Crystal record: Co2TiRuSi8 (Pmm2)

This crystal was modelled from CoNiSi4 (Pmmn; itself made from CoSi2 by substitution) by replacing 50% of the Ni by Ru in an ordered pattern, then replacing Ni by Ti.

Method
The geometry is from PBE (420 eV cutoff) under symmetry constraints. Values from the machine-learned potential MACE-MPA-0 and r2SCAN follow a separate relaxation.

Computing times, on virtual CPUs of a shared Intel Xeon (Granite Rapids) server
Method | k-points | One run
PBE | 8×6×4 | 2.2 min on 1 CPU
r2SCAN | 8×6×4 | 84 s on 1 CPU
MACE-MPA-0 | n/a | under 1 s on 1 CPU
One run is the wall time to compute the 12-atom cell from scratch, at fixed geometry with those k-points, plus any analysis of its bands, orbitals and charges, which differs between methods.

A machine-learned potential finds that this structure, once disturbed, distorts and gains at least 45 meV per atom. The density of states is a broadened average over interpolated bands, and can be 20% or more from the value at the Fermi level itself. The properties listed below are for a state with no moment on Co.

Structure
The crystal is orthorhombic (Pmm2). Its primitive cell in POSCAR format:
Co2TiRuSi8
1.0
3.7709 0 0
0 5.2624 0
0 0 8.6178
Si Co Ru Ti
8 2 1 1
Direct
0 0.2423 0.3746
0 0.761 0.8232
0.5 0.745 0.6183
0.5 0.2669 0.1819
0 0.239 0.8232
0 0.7577 0.3746
0.5 0.7331 0.1819
0.5 0.255 0.6183
0 0 0.6014
0.5 0.5 0.402
0.5 0.5 0.9235
0 0 0.0771

Properties
Property | Method and value
Formation energy (eV/atom) | PBE gives −0.352, MACE-MPA-0 gives −0.354, r2SCAN gives −0.325
Volume per atom (Å³) | PBE gives 14.25, MACE-MPA-0 gives 14.21, r2SCAN gives 13.97
Bulk modulus (GPa) | MACE-MPA-0 gives 153
Density of states within 0.4 eV of E_F (states/eV per atom) | PBE gives 0.31, r2SCAN gives 0.26

It has no band gap in PBE.

Stability
At 0 K, MACE-MPA-0 finds no imaginary vibration in a supercell of 48 atoms.